Relaxed structures: Hf5ZrC3N3

The amount of S in Hf5ZrC3N3 was varied, by putting it in place of one N atom (next to 5 Hf and 1 Zr) in cells of 48 and 24 atoms. In each cell the atoms and the lattice relaxed.

Hf5ZrC3N3 (Amm2), relaxed in HSE06:
{"group": "Amm2", "cell": {"a": 4.586, "b": 4.585, "c": 13.799}, "sites": [["C", "2a", 0, 0, 0.1693], ["C", "2b", 0.5, 0, 0.6669], ["C", "2b", 0.5, 0, 0.9982], ["Hf", "2a", 0, 0, 0.331], ["Hf", "2a", 0, 0, 0.6671], ["Hf", "2b", 0.5, 0, 0.1655], ["Hf", "2b", 0.5, 0, 0.5017], ["Hf", "2b", 0.5, 0, 0.8337], ["N", "2a", 0, 0, 0.4979], ["N", "2a", 0, 0, 0.8323], ["N", "2b", 0.5, 0, 0.3352], ["Zr", "2a", 0, 0, 0.0014]]}

S substituting for N (next to 5 Hf and 1 Zr) in Hf5ZrC3N3 (Amm2), 8.33% S, relaxed in r2SCAN:
48
Lattice="-4.6199 2.3082 -6.95 4.6199 2.3082 -6.95 0 -9.24 -0.0025" pbc="T T T"
N 0 -2.314 -13.878
N 0 2.306 -13.887
S 0 -4.623 -11.577
N 0 -0.002 -11.562
Hf 0 -2.146 -11.534
Hf 0 2.14 -11.535
C -2.312 -4.62 -9.266
C 2.312 -4.62 -9.266
C 0 -2.307 -9.297
C -2.314 -0.005 -9.27
C 2.314 -0.005 -9.27
Hf -2.302 2.306 -9.264
C 0 2.304 -9.305
Hf 2.302 2.306 -9.264
Hf -2.313 -2.312 -9.25
Hf 2.313 -2.312 -9.25
Hf 0 -0.006 -9.233
Hf 0 -4.617 -9.114
Hf -2.338 -4.623 -6.967
Hf 2.338 -4.623 -6.967
Zr 0 -2.295 -6.974
Hf -2.322 0 -6.979
Hf 2.322 0 -6.979
Zr 0 2.29 -6.992
C -2.307 -6.934 -6.933
C 2.307 -6.934 -6.933
N 0 -4.618 -6.895
C -2.308 -2.311 -6.922
C 2.308 -2.311 -6.922
N 0 -0.006 -6.928
N -2.302 -4.61 -4.654
N 2.302 -4.61 -4.654
N -2.303 -0.013 -4.663
N 2.303 -0.013 -4.663
Hf -2.147 -6.931 -4.637
N 0 -6.93 -4.625
Hf 2.147 -6.931 -4.637
Hf 0 -4.593 -4.603
Hf -2.282 -2.311 -4.637
N 0 -2.312 -4.621
Hf 2.282 -2.311 -4.637
Hf 0 -0.031 -4.613
C 0 -4.617 -2.359
C 0 -0.003 -2.397
Hf 0 -6.919 -2.304
Hf 0 -2.321 -2.328
Zr 0 -0.01 -0.168
Zr 0 -4.613 -0.048

S substituting for N (next to 5 Hf and 1 Zr) in Hf5ZrC3N3 (Amm2), 8.33% S, relaxed in PBEsol:
48
Lattice="-4.5901 2.294 -6.9022 4.5901 2.294 -6.9022 0 -9.1818 -0.0019" pbc="T T T"
N 0 -2.3 -13.787
N 0 2.294 -13.796
S 0 -4.593 -11.496
Hf 0 -2.137 -11.467
N 0 -0.002 -11.483
Hf 0 2.132 -11.469
C -2.297 -4.591 -9.201
C 2.297 -4.591 -9.201
Hf -2.297 -2.297 -9.191
C 0 -2.294 -9.228
Hf 2.297 -2.297 -9.191
C -2.299 -0.004 -9.206
Hf 0 -0.005 -9.172
C 2.299 -0.004 -9.206
Hf -2.288 2.292 -9.206
C 0 2.291 -9.237
Hf 2.288 2.292 -9.206
Hf 0 -4.588 -9.051
C -2.293 -6.889 -6.89
C 2.293 -6.889 -6.89
Hf -2.319 -4.593 -6.911
Hf 2.319 -4.593 -6.911
C -2.293 -2.296 -6.88
Zr 0 -2.282 -6.915
C 2.293 -2.296 -6.88
Hf -2.305 0 -6.925
N 0 -0.005 -6.886
Hf 2.305 0 -6.925
Zr 0 2.277 -6.934
N 0 -4.589 -6.848
Hf -2.14 -6.887 -4.603
N 0 -6.886 -4.592
Hf 2.14 -6.887 -4.603
N -2.288 -4.582 -4.617
Hf 0 -4.566 -4.578
N 2.288 -4.582 -4.617
Hf -2.272 -2.297 -4.604
N 0 -2.297 -4.589
Hf 2.272 -2.297 -4.604
N -2.289 -0.01 -4.628
Hf 0 -0.027 -4.593
N 2.289 -0.01 -4.628
C 0 -0.002 -2.376
Hf 0 -6.876 -2.288
C 0 -4.589 -2.335
Hf 0 -2.306 -2.313
Zr 0 -0.009 -0.159
Zr 0 -4.585 -0.037

S substituting for N (next to 5 Hf and 1 Zr) in Hf5ZrC3N3 (Amm2), 8.33% S, relaxed in HSE06:
48
Lattice="-4.6143 2.3046 -6.9407 4.6143 2.3046 -6.9407 0 -9.2285 -0.0033" pbc="T T T"
N 0 -2.312 -13.858
N 0 2.302 -13.867
S 0 -4.618 -11.566
N 0 -0.003 -11.551
Hf 0 -2.146 -11.52
Hf 0 2.138 -11.521
C -2.308 -4.616 -9.255
C 2.308 -4.616 -9.255
C 0 -2.306 -9.28
C -2.312 -0.005 -9.259
C 2.312 -0.005 -9.259
Hf -2.299 2.302 -9.25
C 0 2.301 -9.288
Hf 2.299 2.302 -9.25
Hf -2.31 -2.31 -9.237
Hf 2.31 -2.31 -9.237
Hf 0 -0.006 -9.221
Hf 0 -4.613 -9.104
Hf -2.334 -4.618 -6.957
Hf 2.334 -4.618 -6.957
Zr 0 -2.293 -6.965
Hf -2.319 -0.001 -6.969
Hf 2.319 -0.001 -6.969
Zr 0 2.286 -6.981
C -2.305 -6.925 -6.924
C 2.305 -6.925 -6.924
N 0 -4.612 -6.886
C -2.305 -2.309 -6.913
C 2.305 -2.309 -6.913
N 0 -0.007 -6.917
N -2.3 -0.013 -4.658
N 2.3 -0.013 -4.658
Hf -2.146 -6.922 -4.633
N 0 -6.922 -4.624
Hf 2.146 -6.922 -4.633
N -2.3 -4.605 -4.65
Hf 0 -4.588 -4.599
N 2.3 -4.605 -4.65
Hf -2.28 -2.309 -4.633
N 0 -2.309 -4.62
Hf 2.28 -2.309 -4.633
Hf 0 -0.03 -4.609
C 0 -4.612 -2.351
C 0 -0.003 -2.388
Hf 0 -6.911 -2.302
Hf 0 -2.318 -2.325
Zr 0 -0.01 -0.167
Zr 0 -4.608 -0.048

S substituting for N (next to 5 Hf and 1 Zr) in Hf5ZrC3N3 (Amm2), 16.7% S, relaxed in r2SCAN:
24
Lattice="-4.6501 4.6492 -0.0001 4.6501 4.6492 -0.0001 0 -2.3245 -6.9896" pbc="T T T"
N 0 -0.003 -6.973
C -2.322 2.325 -6.969
C 2.322 2.325 -6.969
N 0 4.651 -6.95
Hf -2.176 2.324 -4.659
Hf 2.176 2.324 -4.659
N -2.324 4.649 -4.68
N 2.324 4.649 -4.68
S 0 6.974 -4.655
Hf 0 0.155 -4.621
N 0 2.326 -4.649
Hf 0 4.495 -4.618
C 0 0.002 -2.395
C 0 4.647 -2.366
C -2.326 2.324 -2.326
Hf 0 2.331 -2.284
C 2.326 2.324 -2.326
Hf -2.317 4.648 -2.324
Hf 2.317 4.648 -2.324
Hf 0 6.963 -2.187
Zr 0 0.015 -0.163
Zr 0 4.638 -0.064
Hf -2.312 2.325 -0.019
Hf 2.312 2.325 -0.019

S substituting for N (next to 5 Hf and 1 Zr) in Hf5ZrC3N3 (Amm2), 16.7% S, relaxed in PBEsol:
24
Lattice="-4.619 4.6187 0.0003 4.619 4.6187 0.0003 0 -2.3098 -6.9409" pbc="T T T"
N 0 -0.004 -6.929
C -2.308 2.31 -6.924
C 2.308 2.31 -6.924
N 0 4.622 -6.901
Hf 0 0.149 -4.603
Hf -2.167 2.309 -4.626
N 0 2.31 -4.614
Hf 2.167 2.309 -4.626
Hf 0 4.47 -4.596
N -2.309 4.619 -4.644
N 2.309 4.619 -4.644
S 0 6.928 -4.62
C 0 0.001 -2.376
C -2.311 2.309 -2.31
Hf 0 2.316 -2.271
C 2.311 2.309 -2.31
Hf -2.302 4.618 -2.312
C 0 4.617 -2.344
Hf 2.302 4.618 -2.312
Hf 0 6.917 -2.171
Zr 0 0.014 -0.153
Zr 0 4.609 -0.051
Hf -2.297 2.31 -0.012
Hf 2.297 2.31 -0.012

S substituting for N (next to 5 Hf and 1 Zr) in Hf5ZrC3N3 (Amm2), 16.7% S, relaxed in HSE06:
24
Lattice="-4.6435 4.6434 -0.0002 4.6435 4.6434 -0.0002 0 -2.3213 -6.9807" pbc="T T T"
N 0 -0.003 -6.961
C -2.32 2.323 -6.96
C 2.32 2.323 -6.96
N 0 4.646 -6.94
Hf -2.173 2.322 -4.654
Hf 2.173 2.322 -4.654
N -2.321 4.644 -4.675
N 2.321 4.644 -4.675
S 0 6.965 -4.654
Hf 0 0.154 -4.617
N 0 2.323 -4.648
Hf 0 4.49 -4.613
C 0 0.002 -2.387
C 0 4.642 -2.359
C -2.324 2.321 -2.324
Hf 0 2.329 -2.281
C 2.324 2.321 -2.324
Hf -2.314 4.643 -2.32
Hf 2.314 4.643 -2.32
Hf 0 6.954 -2.186
Zr 0 0.016 -0.163
Zr 0 4.631 -0.063
Hf -2.31 2.322 -0.018
Hf 2.31 2.322 -0.018
